Relaxed structures: K6Si2O7

One point defect at a time was put into K6Si2O7: K vacancy (site 1 of 3); H interstitial. The perfect cell has 30 atoms. Its lattice was held, and the atoms relaxed.

K6Si2O7 (P21/c), relaxed in r2SCAN:
{"group": "P2_1/c", "cell": {"a": 6.436, "b": 8.871, "c": 10.854, "beta": 124.88}, "sites": [["K", "4e", 0.0292, 0.649, 0.4143], ["K", "4e", 0.2069, 0.0262, 0.4546], ["K", "4e", 0.3972, 0.7179, 0.2776], ["O", "2b", 0.5, 0, 0], ["O", "4e", 0.072, 0.1588, 0.8712], ["O", "4e", 0.2609, 0.0818, 0.7121], ["O", "4e", 0.4947, 0.7147, 0.0654], ["Si", "4e", 0.326, 0.136, 0.8736]]}

K6Si2O7 (P21/c), relaxed in PBEsol:
{"group": "P2_1/c", "cell": {"a": 6.413, "b": 8.839, "c": 10.845, "beta": 124.67}, "sites": [["K", "4e", 0.0331, 0.649, 0.4156], ["K", "4e", 0.2074, 0.0274, 0.4562], ["K", "4e", 0.3981, 0.7163, 0.2772], ["O", "2b", 0.5, 0, 0], ["O", "4e", 0.0704, 0.1603, 0.8737], ["O", "4e", 0.257, 0.0831, 0.7111], ["O", "4e", 0.4936, 0.7127, 0.0648], ["Si", "4e", 0.3243, 0.1374, 0.8738]]}

A neutral K vacancy (site 1 of 3) in K6Si2O7 (P21/c), 30-atom cell, spin-polarized, relaxed in r2SCAN:
29
Lattice="6.4363 0 0.0015 0 8.8708 0 0.2269 0 8.9037" pbc="T T T"
O 2.967 8.852 0.074
K 4.822 4.161 0.42
O 2.778 2.521 0.592
O 5.195 1.332 0.753
K 5.844 7.545 0.809
Si 3.598 1.195 1.044
O 0.327 5.038 1.882
K 2.559 7.01 2.075
K 0.81 2.23 2.489
O 3.273 0.799 2.574
Si 6.171 5.604 3.283
O 4.549 5.728 3.305
O 0.436 7.02 3.641
K 3.883 3.154 3.818
K 4.997 8.696 4.24
O 0.192 4.554 4.497
O 6.141 2.013 5.035
K 2.461 6.096 5.181
Si 0.45 3.334 5.601
O 2.058 3.205 5.789
K 5.809 6.37 6.458
O 3.785 8.111 6.479
K 4.132 1.903 6.906
O 6.206 3.766 7.013
O 1.538 7.251 7.719
K 0.978 1.192 7.769
Si 3.12 7.606 7.865
K 1.856 4.607 8.484
O 3.955 6.361 8.488

A neutral K vacancy (site 1 of 3) in K6Si2O7 (P21/c), 30-atom cell, spin-polarized, relaxed in PBEsol:
29
Lattice="6.4128 0 0.0074 0 8.8391 0 0.2342 0 8.9197" pbc="T T T"
O 2.833 8.82 0.11
K 4.792 4.113 0.395
O 2.756 2.53 0.639
O 5.161 1.279 0.656
K 5.912 7.514 0.797
Si 3.575 1.177 1.046
O 0.248 4.94 1.892
K 2.653 6.972 2.1
K 0.746 2.184 2.434
O 3.327 0.774 2.596
Si 6.172 5.59 3.312
O 4.549 5.69 3.485
O 0.454 7.053 3.505
K 3.753 3.155 3.831
K 5.023 8.679 4.283
O 0.388 4.652 4.556
O 6.044 2.106 4.928
K 2.435 6.252 5.181
Si 0.457 3.334 5.595
O 2.043 3.055 5.859
K 5.75 6.3 6.508
O 3.832 8.103 6.543
K 4.148 1.887 6.924
O 6.17 3.746 7.021
O 1.54 7.178 7.669
K 0.987 1.187 7.754
Si 3.112 7.572 7.903
K 1.845 4.582 8.497
O 3.952 6.341 8.573

A neutral H interstitial in K6Si2O7 (P21/c), 30-atom cell, spin-polarized, relaxed in r2SCAN:
31
Lattice="6.4363 0 0.0015 0 8.8708 0 0.2269 0 8.9037" pbc="T T T"
O 3.297 8.759 0.037
O 2.691 2.407 0.41
K 4.696 4.17 0.416
K 5.677 7.563 0.75
Si 3.522 1.187 1.077
O 5.133 1.45 1.122
O 0.285 5.167 1.944
K 2.544 7.033 1.983
H 1.315 4.825 2.122
O 2.948 0.768 2.541
K 0.791 2.35 2.463
O 4.619 6.057 3.312
Si 6.18 5.736 3.444
K 3.964 3.173 3.645
O 0.623 7.003 3.898
K 4.924 8.698 4.053
O 6.42 4.494 4.507
K 1.721 0.283 4.869
O 6.078 1.933 5.019
K 2.662 5.748 5.166
O 1.995 3.094 5.643
Si 0.376 3.262 5.598
O 3.655 8.166 6.335
K 5.834 6.402 6.49
K 4.101 1.939 6.887
O 6.202 3.71 7.033
O 1.473 7.473 7.794
Si 3.097 7.638 7.767
K 0.854 1.302 8.082
O 3.864 6.283 8.233
K 1.855 4.598 8.37

A neutral H interstitial in K6Si2O7 (P21/c), 30-atom cell, spin-polarized, relaxed in PBEsol:
31
Lattice="6.4128 0 0.0074 0 8.8391 0 0.2342 0 8.9197" pbc="T T T"
O 3.255 8.728 0.051
O 2.682 2.424 0.42
K 4.692 4.141 0.397
K 5.648 7.542 0.732
Si 3.522 1.196 1.084
O 5.143 1.44 1.089
O 0.25 5.156 1.938
K 2.544 7.026 2.001
H 1.255 4.824 2.093
K 0.79 2.318 2.461
O 2.966 0.783 2.567
O 4.574 6.042 3.36
Si 6.147 5.732 3.469
K 3.959 3.164 3.68
O 0.628 7.005 3.898
K 4.907 8.662 4.086
O 6.418 4.486 4.529
K 1.73 0.288 4.878
O 6.069 1.911 5.018
K 2.63 5.739 5.178
Si 0.398 3.237 5.609
O 2.025 3.072 5.656
O 3.641 8.139 6.349
K 5.803 6.363 6.513
K 4.114 1.916 6.909
O 6.196 3.68 7.059
O 1.45 7.423 7.806
Si 3.08 7.6 7.785
K 0.887 1.295 8.104
O 3.865 6.248 8.26
K 1.87 4.579 8.355
